Crystal record: Hg4Mg5ZnS4Te6 (Pm)

This crystal was modelled from Hg2Zn3S2Te3 (R3m; itself made from ZnTe by substitution) by replacing 83.3% of the Zn by Mg in an ordered pattern.

PBEsol: plane-wave DFT (VASP), gave the structure
SevenNet-l3i5+D3(BJ): machine-learned potential, relaxed for itself

Computing times, on virtual CPUs of a shared Intel Xeon server
Method | k-points | One run
PBEsol (VASP) | 5×3×1 | 5.2 min on 1 CPU
r2SCAN (VASP) | 5×3×1 | 50 min on 2 CPUs
SevenNet-l3i5+D3(BJ) | n/a | under 1 s on 1 CPU
One run is the wall time to compute the 20-atom cell from scratch, at fixed geometry with those k-points, plus any analysis of its bands, orbitals and charges, which differs between methods.

The formation energy's elemental references include the S8 molecule.

The crystal is monoclinic (Pm). Its primitive cell in fractional coordinates:
a, b, c = 4.344, 7.53, 18.046 Å; α, β, γ = 98.03°, 90°, 90°
S 0 0.2493 0.7515
S 0.5 0.7497 0.7489
S 0 0.6445 0.9327
S 0.5 0.1451 0.9378
Mg 0 0.0941 0.3009
Mg 0.5 0.6072 0.297
Mg 0 0.5015 0.507
Mg 0.5 0.4055 0.7215
Mg 0 0.9071 0.7194
Zn 0.5 0.0044 0.5134
Te 0 0.0434 0.1438
Te 0.5 0.5509 0.1403
Te 0.5 0.9554 0.3646
Te 0 0.4516 0.3519
Te 0.5 0.346 0.5649
Te 0 0.8621 0.5621
Hg 0.5 0.1932 0.0797
Hg 0 0.6922 0.0728
Hg 0 0.2956 0.8961
Hg 0.5 0.8013 0.8939

Zn has 4 Te at 2.61 to 2.66 Å.

At 0 K, SevenNet-l3i5+D3(BJ) finds a vibration that is very soft or unstable. Its PBEsol energy of mixing from Hg2Zn3S2Te3 and Hg2Mg3S2Te3 in the Cm structure is −8 meV/atom.

Property | Method and value
Formation energy (eV/atom) | PBEsol gives −0.554, SevenNet-l3i5+D3(BJ) gives −0.570
Volume per atom (Å³) | PBEsol gives 29.22, SevenNet-l3i5+D3(BJ) gives 29.22

It has no band gap in PBEsol.